Crystal record: Ti3Ta2NbW3Al3 (Cmm2)

This crystal was modelled from TiNbWAl (P4mm) by replacing 66.7% of the Nb by Ta in an ordered pattern.

Method
r2SCAN: meta-GGA DFT, gave the structure
HSE06: hybrid DFT, relaxed for itself
PBEsol: plane-wave DFT, relaxed for itself
PET-OMAD-S: machine-learned potential, relaxed for itself

Computing times, on virtual CPUs of a shared AMD EPYC server
Method | k-points | One run
r2SCAN | 8×6×8 | 3 min on 1 CPU
PBEsol | 8×6×8 | 1.8 min on 1 CPU
HSE06 | 8×6×8 | 96 s on 12 CPUs
PET-OMAD-S | n/a | under 1 s on 1 CPU
One run is the wall time to compute the 12-atom cell from scratch, at fixed geometry with those k-points, plus any analysis of its bands, orbitals and charges, which differs between methods.

HSE06 tends to make a metal's bands too wide and its moments too large, so a GGA is often nearer to measurement. The density of states is a broadened average over interpolated bands, and can be 20% or more from the value at the Fermi level itself.

Structure
data_Ti3Ta2NbW3Al3
_symmetry_space_group_name_H-M 'Cmm2'
_symmetry_Int_Tables_number 35
_cell_length_a 4.64
_cell_length_b 13.918
_cell_length_c 6.109
_cell_angle_alpha 90
_cell_angle_beta 90
_cell_angle_gamma 90
loop_
_atom_site_label
_atom_site_fract_x
_atom_site_fract_y
_atom_site_fract_z
Al1 0 0.1667 0.7452
Al2 0 0.5 0.7442
Ti1 0 0.3337 0
Ti2 0 0 0.9997
Ta1 0 0.3327 0.4812
Nb1 0 0 0.4829
W1 0 0.1666 0.2389
W2 0 0.5 0.2388

Properties
Property | r2SCAN | HSE06 | PBEsol | PET-OMAD-S
Formation energy (eV/atom) | −0.252 | −0.264 | −0.225 | −0.228
Volume per atom (Å³) | 16.44 | 16.37 | 16.14 | 16.16
Bulk modulus (GPa) | n/a | n/a | 174 | 162
Density of states within 0.4 eV of E_F (states/eV per atom) | 0.53 | 0.39 | 0.57 | n/a
Shear modulus (GPa) | n/a | n/a | 74 | 73
Debye temperature from elasticity (K) | n/a | n/a | 350 | 346

It has no band gap in r2SCAN, and the states at the Fermi level are mainly Ti d, Ta d and W d. It has none in HSE06 either.

Stability
At 0 K, r2SCAN finds no imaginary vibration at the zone centre.